Crystal record: K3LiCr2O8 (P-3m1)

This crystal was modelled from K3NaCr2O8 (P-3m1) by replacing Na by Li.

How was it computed?
Structure relaxed by PBE in the program VASP. Relaxed separately: the machine-learned potential MACE-MPA-0.

Computing times, on virtual CPUs of a shared server
Method | k-points | One run
PBE (VASP) | 5×5×3 | 3.4 min on 1 CPU
r2SCAN (VASP) | 5×5×3 | 3.6 min on 2 CPUs
MACE-MPA-0 | n/a | under 1 s on 1 CPU
One run is the wall time to compute the 14-atom cell from scratch, at fixed geometry with those k-points, plus any analysis of its bands, orbitals and charges, which differs between methods.

The properties listed below are for a state with no moment on Cr.

Where are the atoms?
The crystal is trigonal (P-3m1). Its primitive cell in POSCAR format:
K3LiCr2O8
1.0
5.7861 0 0
-2.893 5.0109 0
0 0 7.5158
O Li K Cr
8 1 3 2
Direct
0.3547 0.1774 0.817
0.8226 0.1774 0.817
0.8226 0.6453 0.817
0.1774 0.8226 0.183
0.6453 0.8226 0.183
0.1774 0.3547 0.183
0.3333 0.6667 0.4784
0.6667 0.3333 0.5216
0 0 0
0 0 0.5
0.6667 0.3333 0.1693
0.3333 0.6667 0.8307
0.6667 0.3333 0.7397
0.3333 0.6667 0.2603

Li has 6 O at 2.25 Å; Cr has 4 O at 1.64 to 1.67 Å.

What does the calculation predict?
Band gap (eV): PBE gives 2.83
Formation energy (eV/atom): PBE gives −2.041
Volume per atom (Å³): PBE gives 15.56, MACE-MPA-0 gives 15.76
Mean electronic permittivity: PBE gives 2.90
Highest TO phonon at Γ (cm⁻¹): PBE gives 959, MACE-MPA-0 gives 964

In PBE the gap is direct; the valence edge is mainly O p; the conduction edge is mainly Cr d and O p.

What is known of its stability?
At 0 K, PBE finds no imaginary vibration at the zone centre, though MACE-MPA-0 finds it unstable, with imaginary vibration at the zone centre (down to 43i cm⁻¹).